Orthorhombic MnVO3F from first principles

The starting structure is that of V2O3F (Cmcm), with the V on one of its sites replaced by Mn.

VASP relaxed the atoms and the lattice in PBE+U, with PBE PAW potentials (O, F, V_pv, Mn_pv), a 520 eV cutoff, Gaussian smearing of 0.05 eV, U = 3.25 eV on V d, U = 3.9 eV on Mn d and 5×5×4 k-points along the computed cell's own vectors. r2SCAN was run once at that geometry, with no U, from the same starting spins. The spins are collinear and spin–orbit coupling is left out, so no moment has an orbital part. An atom's moment is the part within a sphere round it, so the atoms' moments needn't add up to the cell's. In a test, such moments on V to Ni lay typically 0.2 to 0.4 μB from measured ordered moments. In a test, a search of spin orders like the one below ended with antiparallel spins for three in four known antiferromagnets, and with parallel ones for seven in eight ferromagnets.

Computing times, on virtual CPUs of a shared server
Method | k-points | Work | Runs | Total CPU time
PBE+U (VASP) | 5×5×4 | 1 cell of 12 atoms, relaxed | 7 | 3.5 h
r2SCAN (VASP) | 5×5×4 | 1 cell of 12 atoms, fixed geometry | 1 | 30 min
A total includes any relaxation, mostly from another method's geometry, and further runs for band edges, spin states, other properties or references, whose cells and meshes can differ.

The PBE+U formation energy is against the pure elements, each relaxed by the same method but with no U on V or Mn. It includes the fitted corrections of Wang et al. (2021) that the Materials Project uses: −0.687 eV for each O, −0.462 eV for each F, −1.700 eV for each V and −1.668 eV for each Mn. In a test on known compounds, such values lay typically 0.05 eV per atom from measured enthalpies, and over 0.18 in one case of ten. It doesn't show whether the crystal is stable against other compounds.

The crystal is orthorhombic, Cmcm (No. 63), with a = 6.410 Å, b = 7.331 Å, c = 5.849 Å. These and the sites are of the conventional cell, and the computed one has 12 atoms.

Element | Site | Position | Spin moment in PBE+U (μB) | Spin moment in r2SCAN (μB)
O | 4c | 0, 0.1627, 1/4 | −0.07 | −0.09
O | 8e | 0.3045, 0, 0 | −0.05 | −0.02
F | 4c | 0, 0.1866, 3/4 | 0.01 | 0.02
V | 4a | 0, 0, 0 | 1.13 | 1.20
Mn | 4c | 0, 0.4724, 1/4 | 3.86 | 3.71

Net spin moment of the 12-atom cell: PBE+U gives 10.00 μB, r2SCAN gives 10.00 μB
Formation energy: PBE+U gives −2.379 eV/atom
Volume: PBE+U gives 11.45 Å³ per atom

In PBE+U the state given has parallel spins, and a gap at the computed k-points. Its spins started with sizes of 3 μB on V and 5 μB on Mn. The crystal was first relaxed from a start with parallel spins, and two other patterns of signs were then tried at that geometry. The first state is the one given. The nearest other had antiparallel spins that don't cancel, with a net moment of 6.00 μB for this cell, and lay 70 meV per atom of Mn or V above it. An order that wasn't tried may lie lower. The relaxation kept the symmetry of the atoms and their starting spins. Any distortions of under 0.02 Å were then averaged out.